Ag3In5 (Cm)

Ag3In5 was modelled from Ag3Al5 (Cm) by replacing Al by In.

Structure relaxed by r2SCAN in our DFT code. Relaxed separately: PBEsol (our DFT code) and the machine-learned potential PET-MAD-S 1.6.

Computing times, on virtual CPUs of a shared AMD EPYC server
Method | k-points | One run
r2SCAN (our DFT code) | 11×7×11 | 3.2 min on 2 CPUs
r2SCAN (GPAW) | 11×7×11 | not given
PBEsol (our DFT code) | 11×7×11 | 2.3 min on 2 CPUs
r2SCAN (our DFT code, second run) | 11×7×11 | 2 min on 2 CPUs
HISS (our DFT code) | 9×6×9 | 84 s on 16 CPUs
HSE06 (our DFT code) | 9×6×9 | 82 s on 16 CPUs
PET-MAD-S 1.6 | n/a | under 1 s on 1 CPU
One run is the wall time to compute the 8-atom cell from scratch, at fixed geometry with those k-points, plus any analysis of its bands, orbitals and charges, which differs between methods.

The density of states is a broadened average over interpolated bands, and can be 20% or more from the value at the Fermi level itself.

Method | Formation energy (eV/atom) | Volume per atom (Å³) | Density of states at E_F (states/eV per atom)
r2SCAN | 0.016 | 22.33 | 0.28
PBEsol | 0.019 | 21.61 | 0.30
PET-MAD-S 1.6 | 0.020 | 22.13 | n/a

It has no band gap in r2SCAN. It has none in HISS or HSE06 either. With 14×9×14 k-points in place of 11×7×11, r2SCAN gives a density of states at E_F of 0.35 states/eV per atom.

At 0 K, PET-MAD-S 1.6 finds almost no stiffness against one strain.

The crystal is monoclinic (Cm). Its primitive cell in extended XYZ format, in Å:
8
Lattice="-3.2985 0 0 0 -0.5402 5.8572 1.6492 9.2547 -0.0698" pbc="T T T"
In 0 4.257 4.298
In 0 6.946 0.733
In -1.649 1.622 5.019
In -1.649 4.37 1.43
In -1.649 6.917 3.717
Ag 0 0.047 0.272
Ag 0 2.113 2.289
Ag -1.649 -0.173 2.749